Crystal record: Cs2CaCdP2 (P-4m2)

The starting structure is a calculated one from the Open Quantum Materials Database.

Structure relaxed by r2SCAN in the program VASP. Also run on that structure: the hybrid HSE06 (VASP).

Computing times, on virtual CPUs of a shared Intel Xeon server
Method | k-points | One run
r2SCAN (VASP) | 6×6×3 | 2.5 min on 1 CPU
mBJ (VASP) | 6×6×3 | 2.4 min on 1 CPU
r2SCAN50 (VASP) | 3×3×2 | 3.6 min on 1 CPU
HSE06 (VASP) | 3×3×2 | 2.5 min on 1 CPU
One run is the wall time to compute the 6-atom cell from scratch, at fixed geometry with those k-points, plus any analysis of its bands, orbitals and charges, which differs between methods.

The formation energy's elemental references include orthorhombic P. For the thermal conductivity, force constants were fitted to randomly displaced supercells, with k-meshes of their own, for the phonons' Boltzmann equation with three-phonon, four-phonon and isotope scattering. The crystal is perfect, ordered and at its 0 K volume, and conduction and scattering by electrons are left out. With r2SCAN or PBEsol, half of about 90 measured crystals came within a fifth and nine in ten within a factor of 2, not counting the softest and most anharmonic, for which no value is given. Heat that tunnels between modes is added, by Wigner's formula. Where no program gave Born charges under r2SCAN, PBEsol's were used, which in eleven tests changed a value by up to 4%. A random alloy can conduct several times less than an ordered one, and tens of times less if its masses differ widely. A learned potential lacks long-range dipole forces, and is typically 10 to 25% from DFT.

The crystal is tetragonal (P-4m2). Its primitive cell in JSON:
{"lattice_angstrom": [[4.7635, 0.0, 0.0], [0.0, 4.7635, 0.0], [0.0, 0.0, 8.4472]], "species": ["P", "P", "Ca", "Cd", "Cs", "Cs"], "fractional": [[0.0, 0.5, 0.822], [0.5, 0.0, 0.178], [0.0, 0.0, 0.0], [0.5, 0.5, 0.0], [0.0, 0.5, 0.3606], [0.5, 0.0, 0.6394]]}

Method | Band gap (eV) | Formation energy (eV/atom) | Volume per atom (Å³) | Mean lattice thermal conductivity at 300 K (W/(m K))
r2SCAN | 1.37 | −0.759 | 31.95 | 1.34
HSE06 | 1.71 | n/a | n/a | n/a

In r2SCAN the gap is indirect; the valence edge is mainly P p; the conduction edge is mainly Cd s and P s. r2SCAN50 typically makes a semiconductor's gap 2.2 eV too wide. The hybrid r2SCAN50 in the program VASP disagrees on the band gap, giving 3.78 eV. N12 in the program VASP disagrees on the formation energy, giving −0.480 eV/atom.

At 0 K, r2SCAN finds no imaginary vibration at the zone centre.